Computed properties of NaSnF2Cl (P21/m)

The starting structure is a calculated one from the Alexandria database (agm004998656).

Method
Structure relaxed by PBEsol in our DFT code. Also run on that structure: the hybrid HSE06 (VASP) and r2SCAN (GPAW). Relaxed separately: the machine-learned potential PET-MAD-S 1.6.

Computing times, on virtual CPUs of a shared AMD EPYC server
Method | k-points | One run
PBEsol (our DFT code) | 4×6×3 | 23 s on 1 CPU
r2SCAN (GPAW) | 4×6×3 | not given
HISS (our DFT code) | 3×4×2 | 85 s on 1 CPU
HSE06 (VASP) | 3×4×2 | not given
PET-MAD-S 1.6 | n/a | under 1 s on 1 CPU
One run is the wall time to compute the 10-atom cell from scratch, at fixed geometry with those k-points, plus any analysis of its bands, orbitals and charges, which differs between methods. Semilocal runs correct the energies, forces and stresses of HISS (our DFT code) and HSE06 (VASP) for a coarse k-mesh, and a single run's time leaves them out.

The HSE06 k-mesh is coarse, which can put its gap about 0.05 eV off.

Properties
Property | Method and value
Band gap (eV) | PBEsol gives 3.47, HSE06 gives 4.52, r2SCAN gives 3.89
Formation energy (eV/atom) | PBEsol gives −2.114, PET-MAD-S 1.6 gives −2.299
Volume per atom (Å³) | PBEsol gives 19.01, PET-MAD-S 1.6 gives 19.17
Bulk modulus (GPa) | PBEsol gives 25, PET-MAD-S 1.6 gives 28
Harmonic-mean electron mass (m_e) | HSE06 gives 0.772, r2SCAN gives 0.804
Shear modulus (GPa) | PBEsol gives 9, PET-MAD-S 1.6 gives 9

In PBEsol the gap is indirect; the valence edge is mainly Sn s, Cl p and F p; the conduction edge is mainly Sn p.

Stability
At 0 K, PBEsol finds no imaginary vibration at the zone centre, though PET-MAD-S 1.6 finds it unstable, with imaginary vibration in a supercell of 40 atoms (down to 30i cm⁻¹).

Structure
The crystal is monoclinic (P21/m). Its primitive cell in POSCAR format:
NaSnF2Cl
1.0
6.1933 0 -0.0091
0 3.9662 0
-1.5086 0 7.7427
F Na Cl Sn
4 2 2 2
Direct
0.9728 0.75 0.1036
0.0272 0.25 0.8964
0.9956 0.75 0.6544
0.0044 0.25 0.3456
0.1863 0.75 0.4195
0.8137 0.25 0.5805
0.5862 0.75 0.3171
0.4138 0.25 0.6829
0.2212 0.75 0.8883
0.7788 0.25 0.1117

Na has 3 Cl at 2.75 to 3.02 and 4 F at 2.30 to 2.59 Å; Sn has 4 F at 2.09 to 2.50 Å.